Relaxed structures: Ba2BiTaO6

In Ba2BiTaO6, every Bi atom was replaced by As or Sb. Each began in the structure of Ba2BiTaO6, and the atoms and the lattice relaxed within its symmetry.

Ba2BiTaO6 (Fm-3m), unstable to distortion according to a learned potential, relaxed in PW91 (SIESTA):
{"group": "Fm-3m", "cell": {"a": 8.696}, "sites": [["Ba", "8c", 0.25, 0.25, 0.25], ["Bi", "4a", 0, 0, 0], ["O", "24e", 0, 0, 0.27], ["Ta", "4b", 0, 0, 0.5]]}

Ba2AsTaO6 (Fm-3m), unstable to distortion according to a learned potential, relaxed in PBE (VASP):
{"group": "Fm-3m", "cell": {"a": 8.356}, "sites": [["As", "4a", 0, 0, 0], ["Ba", "8c", 0.25, 0.25, 0.25], ["O", "24e", 0, 0, 0.2598], ["Ta", "4b", 0, 0, 0.5]]}

Ba2AsTaO6 (Fm-3m), unstable to distortion according to a learned potential, relaxed in TPSS (VASP):
{"group": "Fm-3m", "cell": {"a": 8.315}, "sites": [["As", "4a", 0, 0, 0], ["Ba", "8c", 0.25, 0.25, 0.25], ["O", "24e", 0, 0, 0.2591], ["Ta", "4b", 0, 0, 0.5]]}

Ba2AsTaO6 (Fm-3m), unstable to distortion according to a learned potential, relaxed in PW91 (SIESTA):
{"group": "Fm-3m", "cell": {"a": 8.38}, "sites": [["As", "4a", 0, 0, 0], ["Ba", "8c", 0.25, 0.25, 0.25], ["O", "24e", 0, 0, 0.2609], ["Ta", "4b", 0, 0, 0.5]]}

Ba2SbTaO6 (Fm-3m), unstable to distortion according to a learned potential, relaxed in PBE (VASP):
{"group": "Fm-3m", "cell": {"a": 8.576}, "sites": [["Ba", "8c", 0.25, 0.25, 0.25], ["O", "24e", 0, 0, 0.2661], ["Sb", "4a", 0, 0, 0], ["Ta", "4b", 0, 0, 0.5]]}

Ba2SbTaO6 (Fm-3m), unstable to distortion according to a learned potential, relaxed in TPSS (VASP):
{"group": "Fm-3m", "cell": {"a": 8.533}, "sites": [["Ba", "8c", 0.25, 0.25, 0.25], ["O", "24e", 0, 0, 0.2654], ["Sb", "4a", 0, 0, 0], ["Ta", "4b", 0, 0, 0.5]]}

Ba2SbTaO6 (Fm-3m), unstable to distortion according to a learned potential, relaxed in PW91 (SIESTA):
{"group": "Fm-3m", "cell": {"a": 8.606}, "sites": [["Ba", "8c", 0.25, 0.25, 0.25], ["O", "24e", 0, 0, 0.2674], ["Sb", "4a", 0, 0, 0], ["Ta", "4b", 0, 0, 0.5]]}
